Orthorhombic In7AlP8 from first principles

The starting structure is that of InP (F-43m), with 1/8 of the In replaced by Al in one ordered arrangement.

Structure relaxed by r2SCAN in our DFT code. Relaxed separately: PBEsol (our DFT code).

Computing times, on virtual CPUs of a shared AMD EPYC server
Method | k-points | One run
r2SCAN (our DFT code) | 4×4×4 | 91 s on 1 CPU
r2SCAN (VASP) | 4×4×4 | not given
PBEsol (our DFT code) | 4×4×4 | 50 s on 1 CPU
r2SCAN+SOC (our DFT code) | 4×4×4 | 2.1 min on 2 CPUs
mBEEF (VASP) | 4×4×4 | not given
HSE06 (our DFT code) | 2×2×2 | 68 s on 1 CPU
HSE06 (VASP) | 2×2×2 | not given
One run is the wall time to compute the 16-atom cell from scratch, at fixed geometry with those k-points, plus any analysis of its bands, orbitals and charges, which differs between methods. Semilocal runs correct the energies, forces and stresses of HSE06 (our DFT code) and HSE06 (VASP) for a coarse k-mesh, and a single run's time leaves them out.

The formation energy's elemental references include orthorhombic P. The hardness isn't simulated, but is estimated as 0.151 times the shear modulus, by Teter's empirical rule. In tests on known covalent crystals, that was typically within 20% of the measured hardness, and at times 50% off. It leaves out the hardening of real samples by alloying, dopants and other defects.

The crystal is orthorhombic (Fmm2). Its primitive cell in POSCAR format:
In7AlP8
1.0
0 8.2758 5.8455
4.1365 0 5.8455
4.1365 8.2758 0
Al P In
1 8 7
Direct
0.4992 0.4992 0.5008
0.7496 0.0033 0.9967
0.3802 0.8544 0.6198
0.0033 0.7496 0.2504
0.6272 0.6272 0.8728
0.2627 0.4956 0.5044
0.8544 0.3802 0.1456
0.4956 0.2627 0.7373
0.1272 0.1272 0.3728
0.0003 0.0003 0.9997
0.6229 0.8771 0.6226
0.2542 0.7461 0.2539
0.8771 0.6229 0.8774
0.1226 0.3774 0.1229
0.7461 0.2542 0.7458
0.3774 0.1226 0.3771

Formation energy (eV/atom): r2SCAN gives −0.420, PBEsol gives −0.253
Bulk modulus (GPa): PBEsol gives 69
Vickers hardness estimate (GPa): PBEsol gives 5.1
Shear modulus (GPa): PBEsol gives 34

The tight-binding model GFN1-xTB has no result, as it failed a test of convergence.

At 0 K, PBEsol finds no imaginary vibration at the zone centre.